Crystal record: CaGeSe2O8 (R-3m)

This crystal was derived from BaGeS2O8 (R-3m) by replacing Ba by Ca, then replacing S by Se.

How was it computed?
VASP relaxed the cell in r2SCAN, with PBE PAW potentials (O, Ca_sv, Ge_d, Se), a 520 eV cutoff, Gaussian smearing of 0.1 eV. That geometry also served for the hybrid HSE06 (VASP). A copy was also relaxed with PBEsol (VASP).

Computing times, on virtual CPUs of a shared Intel Xeon server
Method | k-points | One run
r2SCAN (VASP) | 7×7×7 | 5.6 min on 2 CPUs
PBEsol (VASP) | 7×7×7 | 3.9 min on 1 CPU
SCAN (VASP) | 7×7×7 | 14 min on 1 CPU
HSE06 (VASP) | 4×4×4 | 17 min on 16 CPUs
RPA@r2SCAN (VASP) | n/a | 61 min on 16 CPUs
HSE06+BSE (VASP) | 6×6×6 | 27 min on 16 CPUs
One run is the wall time to compute the 12-atom cell from scratch, at fixed geometry with those k-points, plus any analysis of its bands, orbitals and charges, which differs between methods. The time of a method with +BSE in its name includes its semilocal bands and screening, but not the run whose gap it borrows. The RPA's time for a cell covers about twenty starts of its program, on the primitive cell and several k-meshes, which count as one run.

A machine-learned potential finds that this structure, once disturbed, distorts and gains at least 92 meV per atom.

Where are the atoms?
data_CaGeSe2O8
_symmetry_space_group_name_H-M 'R-3m'
_symmetry_Int_Tables_number 166
_cell_length_a 5.656
_cell_length_b 5.656
_cell_length_c 17.68
_cell_angle_alpha 90
_cell_angle_beta 90
_cell_angle_gamma 120
loop_
_atom_site_label
_atom_site_fract_x
_atom_site_fract_y
_atom_site_fract_z
O1 0 0 0.1314
O2 0.5075 0.0151 0.0769
Se1 0 0 0.2243
Ge1 0 0 0.5
Ca1 0 0 0

Ge has 6 O at 2.33 Å; Se has 4 O at 1.64 to 1.66 Å.

What does the calculation predict?
Property | Method and value
Band gap (eV) | r2SCAN gives 2.25, HSE06 gives 3.20, PBEsol gives 1.50
Formation energy (eV/atom) | r2SCAN gives −1.182, PBEsol gives −1.157
Volume per atom (Å³) | r2SCAN gives 13.61, PBEsol gives 13.62
Harmonic-mean electron mass (m_e) | r2SCAN gives 0.475, PBEsol gives 0.470
Harmonic-mean hole mass (m_e) | r2SCAN gives 1.48, PBEsol gives 1.40

In r2SCAN the gap is indirect; the valence edge is mainly O p and Ge s. Excitons were added by the Bethe-Salpeter equation (HSE06+BSE, in VASP), on r2SCAN bands moved rigidly to the gap of HSE06. In tests, such excitons' binding energies lay 10 to 90% above those of published calculations. The ions are held still. In a polar crystal their screening weakens the real binding, at times severalfold if it is well under 1 eV. The equation's k-mesh and limited bands can put its refractive index 5% off, or 10% near the absorption edge. HSE06's gap is often 1 to 3 eV too narrow in a wide-gap crystal, and about 1 eV in a thin film, which puts the excitons too low by as much, and an index up to 15% too high. In HSE06+BSE, the lowest direct exciton's binding energy is 0.89 eV, the lowest bright exciton's energy is 3.50 eV and the mean refractive index at 589 nm is 2.10. The binding energy counts from the smallest direct gap, and that exciton is bright.

What is known of its stability?
At 0 K, the machine-learned potential MACE-MPA-0 finds it unstable against strain. The RPA's numerical error is about 5 meV per atom in a crystal with a clear gap and 15 in one without, or at times three times that, so it doesn't resolve smaller differences. In RPA@r2SCAN (VASP), at the r2SCAN geometry, this crystal's formation energy from the elements is −1.221 eV/atom.